Relaxed structures: YPtBi

One point defect at a time was put into strained YPtBi: Pt-on-Y antisite; O interstitial. The perfect cell has 24 atoms. Its lattice was held, and the atoms relaxed.

YPtBi (R3m), under -1.5% of biaxial strain in the (111) plane, relaxed in PBEsol (Quantum ESPRESSO):
{"group": "R3m", "cell": {"a": 4.631, "c": 11.678}, "sites": [["Bi", "3a", 0, 0, 0.0014], ["Pt", "3a", 0, 0, 0.2501], ["Y", "3a", 0, 0, 0.4985]]}

A neutral Pt-on-Y antisite in YPtBi (R3m), under -1.5% of biaxial strain in the (111) plane, 24-atom cell, relaxed in PBEsol (Quantum ESPRESSO):
{"group": "R3m", "cell": {"a": 9.262, "c": 23.357}, "sites": [["Bi", "3a", 0, 0, 0.5019], ["Bi", "3a", 0, 0, 0.9989], ["Bi", "9b", 0.0001, 0.5, 0.001], ["Bi", "9b", 0.1703, 0.3407, 0.836], ["Pt", "3a", 0, 0, 0.1208], ["Pt", "3a", 0, 0, 0.2393], ["Pt", "3a", 0, 0, 0.6264], ["Pt", "9b", 0.1672, 0.3343, 0.4597], ["Pt", "9b", 0.1748, 0.3497, 0.9579], ["Y", "3a", 0, 0, 0.7513], ["Y", "9b", 0.0003, 0.5001, 0.2499], ["Y", "9b", 0.1685, 0.337, 0.0826]]}

A neutral O interstitial in YPtBi (R3m), under -1.5% of biaxial strain in the (111) plane, 24-atom cell, relaxed in PBEsol (Quantum ESPRESSO):
{"group": "R3m", "cell": {"a": 9.262, "c": 23.357}, "sites": [["Bi", "3a", 0, 0, 0.0062], ["Bi", "3a", 0, 0, 0.5083], ["Bi", "9b", 0.1735, 0.3471, 0.8318], ["Bi", "9b", 0.1736, 0.3471, 0.3304], ["O", "3a", 0, 0, 0.3828], ["Pt", "3a", 0, 0, 0.1246], ["Pt", "3a", 0, 0, 0.6247], ["Pt", "9b", 0.0049, 0.5024, 0.6231], ["Pt", "9b", 0.1724, 0.3449, 0.4624], ["Y", "3a", 0, 0, 0.2584], ["Y", "3a", 0, 0, 0.7506], ["Y", "9b", 0.1711, 0.3421, 0.5823], ["Y", "9b", 0.1953, 0.3905, 0.0766]]}
